Crystal record: HfNbSi4 (Amm2)

HfNbSi4 was derived from HfTiSi4 (Amm2; itself made from TiSi2 by substitution) by replacing Ti by Nb.

PBE: plane-wave DFT (VASP), gave the structure
PET-OMAD-S: machine-learned potential, relaxed for itself

Computing times, on virtual CPUs of a shared server
Method | k-points | One run
PBE (VASP) | 10×10×10 | 3.3 min on 1 CPU
LAK (VASP) | 10×10×10 | 5.8 min on 2 CPUs
PET-OMAD-S | n/a | under 1 s on 1 CPU
One run is the wall time to compute the 6-atom cell from scratch, at fixed geometry with those k-points, plus any analysis of its bands, orbitals and charges, which differs between methods.

The density of states is a broadened average over interpolated bands, and can be 20% or more from the value at the Fermi level itself.

data_HfNbSi4
_symmetry_space_group_name_H-M 'Amm2'
_symmetry_Int_Tables_number 38
_cell_length_a 3.631
_cell_length_b 3.624
_cell_length_c 14.345
_cell_angle_alpha 90
_cell_angle_beta 90
_cell_angle_gamma 90
loop_
_atom_site_label
_atom_site_fract_x
_atom_site_fract_y
_atom_site_fract_z
Si1 0.5 0 0.4476
Si2 0 0 0.5591
Si3 0.5 0 0.7471
Si4 0 0 0.247
Nb1 0.5 0 0.106
Hf1 0 0 0.8931

Property | PBE | PET-OMAD-S
Formation energy (eV/atom) | −0.471 | −0.599
Volume per atom (Å³) | 15.73 | 15.25
Bulk modulus (GPa) | n/a | 145
Density of states at E_F (states/eV per atom) | 0.47 | n/a

It has no band gap in PBE, and the states at the Fermi level are mainly Nb d, Hf d and Si p.

At 0 K, PET-OMAD-S finds no imaginary vibration in a supercell of 24 atoms.